Relaxed structures: Zr2PdH2

In Zr2PdH2, every Pd atom was replaced by Cu or Pt. Each began in the structure of Zr2PdH2, and the atoms and the lattice relaxed within its symmetry.

Zr2PdH2 (I4/mmm), relaxed in vdW-DF2 (VASP):
{"group": "I4/mmm", "cell": {"a": 3.306, "c": 12.747}, "sites": [["H", "4d", 0, 0.5, 0.25], ["Pd", "2a", 0, 0, 0], ["Zr", "4e", 0, 0, 0.3575]]}

Zr2PdH2 (I4/mmm), relaxed in HSE06 (our DFT code):
{"group": "I4/mmm", "cell": {"a": 3.269, "c": 12.057}, "sites": [["H", "4d", 0, 0.5, 0.25], ["Pd", "2a", 0, 0, 0], ["Zr", "4e", 0, 0, 0.3576]]}

Zr2PdH2 (I4/mmm), relaxed in HISS (our DFT code) (doubtful: it relaxed to a cell whose proportions differ from the given one's by over 8%):
{"group": "I4/mmm", "cell": {"a": 3.365, "c": 11.41}, "sites": [["H", "4d", 0, 0.5, 0.25], ["Pd", "2a", 0, 0, 0], ["Zr", "4e", 0, 0, 0.3565]]}

Zr2PdH2 (I4/mmm), relaxed in LDA (SIESTA):
{"group": "I4/mmm", "cell": {"a": 3.134, "c": 12.493}, "sites": [["H", "4d", 0, 0.5, 0.25], ["Pd", "2a", 0, 0, 0], ["Zr", "4e", 0, 0, 0.3575]]}

Zr2CuH2 (I4/mmm), relaxed in r2SCAN (our DFT code):
{"group": "I4/mmm", "cell": {"a": 3.267, "c": 11.697}, "sites": [["Cu", "2a", 0, 0, 0], ["H", "4d", 0, 0.5, 0.25], ["Zr", "4e", 0, 0, 0.3613]]}

Zr2CuH2 (I4/mmm), relaxed in PBEsol (our DFT code):
{"group": "I4/mmm", "cell": {"a": 3.203, "c": 11.847}, "sites": [["Cu", "2a", 0, 0, 0], ["H", "4d", 0, 0.5, 0.25], ["Zr", "4e", 0, 0, 0.3617]]}

Zr2CuH2 (I4/mmm), relaxed in vdW-DF2 (VASP):
{"group": "I4/mmm", "cell": {"a": 3.343, "c": 11.992}, "sites": [["Cu", "2a", 0, 0, 0], ["H", "4d", 0, 0.5, 0.25], ["Zr", "4e", 0, 0, 0.362]]}

Zr2CuH2 (I4/mmm), relaxed in HSE06 (our DFT code) (doubtful: it relaxed to a cell whose proportions differ from the given one's by over 8%):
{"group": "I4/mmm", "cell": {"a": 3.366, "c": 11.018}, "sites": [["Cu", "2a", 0, 0, 0], ["H", "4d", 0, 0.5, 0.25], ["Zr", "4e", 0, 0, 0.3587]]}

Zr2CuH2 (I4/mmm), relaxed in HISS (our DFT code) (doubtful: it relaxed to a cell whose proportions differ from the given one's by over 8%):
{"group": "I4/mmm", "cell": {"a": 3.367, "c": 10.975}, "sites": [["Cu", "2a", 0, 0, 0], ["H", "4d", 0, 0.5, 0.25], ["Zr", "4e", 0, 0, 0.3583]]}

Zr2CuH2 (I4/mmm), relaxed in LDA (SIESTA):
{"group": "I4/mmm", "cell": {"a": 3.157, "c": 11.827}, "sites": [["Cu", "2a", 0, 0, 0], ["H", "4d", 0, 0.5, 0.25], ["Zr", "4e", 0, 0, 0.3624]]}

Zr2PtH2 (I4/mmm), unstable to distortion according to a learned potential, relaxed in PBEsol (our DFT code):
{"group": "I4/mmm", "cell": {"a": 3.211, "c": 12.272}, "sites": [["H", "4d", 0, 0.5, 0.25], ["Pt", "2a", 0, 0, 0], ["Zr", "4e", 0, 0, 0.3594]]}

Zr2PtH2 (I4/mmm), unstable to distortion according to a learned potential, relaxed in vdW-DF2 (VASP):
{"group": "I4/mmm", "cell": {"a": 3.36, "c": 12.437}, "sites": [["H", "4d", 0, 0.5, 0.25], ["Pt", "2a", 0, 0, 0], ["Zr", "4e", 0, 0, 0.3598]]}

Zr2PtH2 (I4/mmm), unstable to distortion according to a learned potential, relaxed in HSE06 (our DFT code):
{"group": "I4/mmm", "cell": {"a": 3.288, "c": 11.958}, "sites": [["H", "4d", 0, 0.5, 0.25], ["Pt", "2a", 0, 0, 0], ["Zr", "4e", 0, 0, 0.3596]]}

Zr2PtH2 (I4/mmm), unstable to distortion according to a learned potential, relaxed in HISS (our DFT code):
{"group": "I4/mmm", "cell": {"a": 3.294, "c": 11.883}, "sites": [["H", "4d", 0, 0.5, 0.25], ["Pt", "2a", 0, 0, 0], ["Zr", "4e", 0, 0, 0.3592]]}

Zr2PtH2 (I4/mmm), unstable to distortion according to a learned potential, relaxed in LDA (SIESTA):
{"group": "I4/mmm", "cell": {"a": 3.174, "c": 12.282}, "sites": [["H", "4d", 0, 0.5, 0.25], ["Pt", "2a", 0, 0, 0], ["Zr", "4e", 0, 0, 0.3592]]}

Zr2CuH2 (I4/mmm), held on the lattice of Zr2PdH2, relaxed in r2SCAN (our DFT code):
{"group": "I4/mmm", "cell": {"a": 3.218, "c": 12.477}, "sites": [["Cu", "2a", 0, 0, 0], ["H", "4d", 0, 0.5, 0.25], ["Zr", "4e", 0, 0, 0.3611]]}

Zr2CuH2 (I4/mmm), held on the lattice of Zr2PdH2, relaxed in PBEsol (our DFT code):
{"group": "I4/mmm", "cell": {"a": 3.161, "c": 12.553}, "sites": [["Cu", "2a", 0, 0, 0], ["H", "4d", 0, 0.5, 0.25], ["Zr", "4e", 0, 0, 0.361]]}

Zr2CuH2 (I4/mmm), held on the lattice of Zr2PdH2, relaxed in vdW-DF2 (VASP):
{"group": "I4/mmm", "cell": {"a": 3.306, "c": 12.746}, "sites": [["Cu", "2a", 0, 0, 0], ["H", "4d", 0, 0.5, 0.25], ["Zr", "4e", 0, 0, 0.3615]]}

Zr2CuH2 (I4/mmm), held on the lattice of Zr2PdH2, relaxed in HSE06 (our DFT code):
{"group": "I4/mmm", "cell": {"a": 3.267, "c": 12.071}, "sites": [["Cu", "2a", 0, 0, 0], ["H", "4d", 0, 0.5, 0.25], ["Zr", "4e", 0, 0, 0.3603]]}

Zr2CuH2 (I4/mmm), held on the lattice of Zr2PdH2, relaxed in HISS (our DFT code) (doubtful: it relaxed to a cell whose proportions differ from the given one's by over 8%):
{"group": "I4/mmm", "cell": {"a": 3.365, "c": 11.411}, "sites": [["Cu", "2a", 0, 0, 0], ["H", "4d", 0, 0.5, 0.25], ["Zr", "4e", 0, 0, 0.3584]]}

Zr2CuH2 (I4/mmm), held on the lattice of Zr2PdH2, relaxed in LDA (SIESTA):
{"group": "I4/mmm", "cell": {"a": 3.134, "c": 12.493}, "sites": [["Cu", "2a", 0, 0, 0], ["H", "4d", 0, 0.5, 0.25], ["Zr", "4e", 0, 0, 0.3618]]}
